Relaxed structures: ScZr2TaO8

In ScZr2TaO8, every Zr atom was replaced by Si, Ge or Hf. Each began in the structure of ScZr2TaO8, and the atoms and the lattice relaxed within its symmetry.

ScGe2TaO8 (I-4), held on the lattice of ScZr2TaO8, relaxed in PBE (VASP):
{"group": "I-4", "cell": {"a": 5.091, "c": 10.515}, "sites": [["Ge", "2a", 0, 0, 0], ["Ge", "2c", 0, 0.5, 0.25], ["O", "8g", 0.1617, 0.2749, 0.9166], ["O", "8g", 0.1845, 0.7736, 0.3245], ["Sc", "2b", 0, 0, 0.5], ["Ta", "2d", 0, 0.5, 0.75]]}
